Relaxed structures: SnSi7C8

Shear strain was applied to SnSi7C8 between [001] and [010]. The strain is the decrease of the right angle between them, in hundredths of a radian. Indices refer to the conventional cell of the ordered crystal (Cm). On the hexagonal axes of the simpler crystal in which Si and Sn aren't told apart, [001] is of the type <10-10> and [010] is of the type <11-20>. Only the atoms relaxed in the strained cells.

SnSi7C8 (Cm), relaxed in LDA (CP2K):
{"group": "Cm", "cell": {"a": 21.076, "b": 3.108, "c": 5.387, "beta": 104.78}, "sites": [["C", "2a", 0.0001, 0.5, 0.5041], ["C", "2a", 0.0023, 0, 0.9989], ["C", "2a", 0.1218, 0, 0.4552], ["C", "2a", 0.1259, 0.5, 0.9594], ["C", "2a", 0.2424, 0.5, 0.7158], ["C", "2a", 0.2468, 0, 0.2708], ["C", "2a", 0.3746, 0.5, 0.5425], ["C", "2a", 0.3847, 0, 0.0508], ["Si", "2a", 0.03, 0, 0.3637], ["Si", "2a", 0.033, 0.5, 0.8663], ["Si", "2a", 0.1525, 0.5, 0.6481], ["Si", "2a", 0.1548, 0, 0.1595], ["Si", "2a", 0.2794, 0.5, 0.4482], ["Si", "2a", 0.4077, 0, 0.412], ["Si", "2a", 0.4106, 0.5, 0.9068], ["Sn", "2a", 0.2815, 0, 0.9459]]}

SnSi7C8 (Cm), +1.5% shear strain between [001] and [010], relaxed in r2SCAN (VASP):
16
Lattice="-0.0235 -3.136 0 5.4408 0.0408 -0.001 -2.7134 1.5476 10.2882" pbc="T T T"
Si -0.021 -0.006 1.833
Si 2.732 -1.552 1.895
C 0.892 -1.574 2.357
C 3.634 0.018 2.581
Sn 0.883 -1.58 4.49
Si 3.638 0.025 4.544
C 2.846 -1.54 5.215
C -0.158 -0.007 5.315
Si 2.731 -1.539 7.105
Si -0.029 0.004 7.154
C 1.81 0.027 7.697
C -0.923 -1.563 7.787
Si 1.808 0.021 9.606
Si -0.922 -1.568 9.67
C 2.684 -1.547 10.237
C 0.018 0.002 10.284

SnSi7C8 (Cm), +1.5% shear strain between [001] and [010], relaxed in PBEsol (VASP):
16
Lattice="-0.0235 -3.1371 0 5.4402 0.0408 0 -2.7112 1.5481 10.2867" pbc="T T T"
Si -0.024 -0.006 1.834
Si 2.733 -1.552 1.897
C 0.891 -1.575 2.357
C 3.633 0.017 2.583
Sn 0.884 -1.581 4.489
Si 3.637 0.024 4.539
C 2.846 -1.541 5.213
C -0.155 -0.007 5.313
Si 2.734 -1.54 7.105
Si -0.026 0.004 7.156
C 1.812 0.028 7.695
C -0.921 -1.563 7.787
Si 1.81 0.021 9.605
Si -0.92 -1.568 9.673
C 2.685 -1.548 10.236
C 0.02 0.002 10.283

SnSi7C8 (Cm), +1.5% shear strain between [001] and [010], relaxed in LDA (CP2K):
16
Lattice="-0.0233 -3.108 0 5.3874 0.0404 -0.0006 -2.686 1.5338 10.1891" pbc="T T T"
Si -0.021 -0.006 1.821
Si 2.705 -1.538 1.88
C 0.882 -1.561 2.35
C 3.597 0.017 2.556
Sn 0.873 -1.564 4.453
Si 3.602 0.024 4.495
C 2.809 -1.528 5.159
C -0.145 -0.006 5.25
Si 2.705 -1.526 7.035
Si -0.027 0.004 7.081
C 1.794 0.027 7.623
C -0.912 -1.549 7.708
Si 1.792 0.021 9.516
Si -0.911 -1.554 9.578
C 2.66 -1.533 10.142
C 0.017 0.002 10.186

SnSi7C8 (Cm), +3% shear strain between [001] and [010], relaxed in r2SCAN (VASP):
16
Lattice="-0.0471 -3.136 0 5.4408 0.0816 -0.001 -2.7016 1.5272 10.2882" pbc="T T T"
Si -0.021 -0.012 1.833
Si 2.721 -1.536 1.895
C 0.881 -1.581 2.356
C 3.635 0.036 2.581
Sn 0.872 -1.592 4.49
Si 3.639 0.05 4.544
C 2.835 -1.513 5.215
C -0.157 -0.014 5.315
Si 2.719 -1.51 7.105
Si -0.03 0.009 7.154
C 1.809 0.054 7.697
C -0.936 -1.559 7.787
Si 1.808 0.041 9.606
Si -0.934 -1.568 9.67
C 2.672 -1.526 10.237
C 0.018 0.004 10.284

SnSi7C8 (Cm), +3% shear strain between [001] and [010], relaxed in PBEsol (VASP):
16
Lattice="-0.0471 -3.1371 0 5.4402 0.0816 0 -2.6994 1.5277 10.2867" pbc="T T T"
Si -0.023 -0.012 1.834
Si 2.721 -1.536 1.897
C 0.88 -1.582 2.357
C 3.633 0.035 2.583
Sn 0.873 -1.594 4.489
Si 3.637 0.049 4.539
C 2.834 -1.513 5.213
C -0.155 -0.015 5.313
Si 2.721 -1.511 7.105
Si -0.027 0.009 7.156
C 1.812 0.056 7.695
C -0.933 -1.558 7.787
Si 1.81 0.043 9.604
Si -0.932 -1.567 9.673
C 2.673 -1.527 10.236
C 0.02 0.004 10.283

SnSi7C8 (Cm), +3% shear strain between [001] and [010], relaxed in LDA (CP2K):
16
Lattice="-0.0466 -3.108 0 5.3874 0.0808 -0.0006 -2.6743 1.5135 10.1891" pbc="T T T"
Si -0.021 -0.012 1.821
Si 2.693 -1.523 1.88
C 0.871 -1.567 2.35
C 3.598 0.034 2.556
Sn 0.862 -1.575 4.453
Si 3.602 0.048 4.495
C 2.798 -1.502 5.159
C -0.144 -0.012 5.25
Si 2.693 -1.498 7.034
Si -0.027 0.009 7.081
C 1.793 0.054 7.623
C -0.925 -1.544 7.708
Si 1.791 0.041 9.516
Si -0.923 -1.554 9.578
C 2.648 -1.513 10.142
C 0.017 0.003 10.186

SnSi7C8 (Cm), +4.5% shear strain between [001] and [010], relaxed in r2SCAN (VASP):
16
Lattice="-0.0706 -3.136 0 5.4408 0.1224 -0.001 -2.6899 1.5068 10.2882" pbc="T T T"
Si -0.02 -0.018 1.832
Si 2.709 -1.521 1.895
C 0.87 -1.587 2.356
C 3.636 0.054 2.582
Sn 0.861 -1.604 4.491
Si 3.64 0.074 4.544
C 2.823 -1.485 5.214
C -0.157 -0.021 5.315
Si 2.707 -1.481 7.105
Si -0.03 0.013 7.154
C 1.808 0.081 7.697
C -0.949 -1.554 7.788
Si 1.807 0.062 9.606
Si -0.947 -1.569 9.67
C 2.66 -1.506 10.237
C 0.017 0.006 10.284

SnSi7C8 (Cm), +4.5% shear strain between [001] and [010], relaxed in PBEsol (VASP):
16
Lattice="-0.0706 -3.1371 0 5.4402 0.1224 0 -2.6876 1.5073 10.2867" pbc="T T T"
Si -0.023 -0.018 1.834
Si 2.71 -1.52 1.897
C 0.869 -1.589 2.357
C 3.635 0.052 2.583
Sn 0.862 -1.607 4.489
Si 3.638 0.073 4.539
C 2.823 -1.486 5.212
C -0.154 -0.022 5.313
Si 2.709 -1.482 7.104
Si -0.027 0.013 7.156
C 1.81 0.084 7.695
C -0.946 -1.553 7.787
Si 1.809 0.064 9.604
Si -0.945 -1.567 9.673
C 2.661 -1.506 10.236
C 0.02 0.005 10.284

SnSi7C8 (Cm), +4.5% shear strain between [001] and [010], relaxed in LDA (CP2K):
16
Lattice="-0.0699 -3.108 0 5.3874 0.1213 -0.0006 -2.6627 1.4933 10.1891" pbc="T T T"
Si -0.02 -0.018 1.821
Si 2.682 -1.507 1.88
C 0.861 -1.574 2.349
C 3.599 0.052 2.556
Sn 0.851 -1.585 4.453
Si 3.603 0.072 4.495
C 2.786 -1.475 5.158
C -0.144 -0.018 5.251
Si 2.681 -1.47 7.034
Si -0.027 0.013 7.081
C 1.792 0.081 7.623
C -0.937 -1.539 7.708
Si 1.79 0.062 9.516
Si -0.936 -1.553 9.578
C 2.636 -1.492 10.142
C 0.017 0.005 10.186
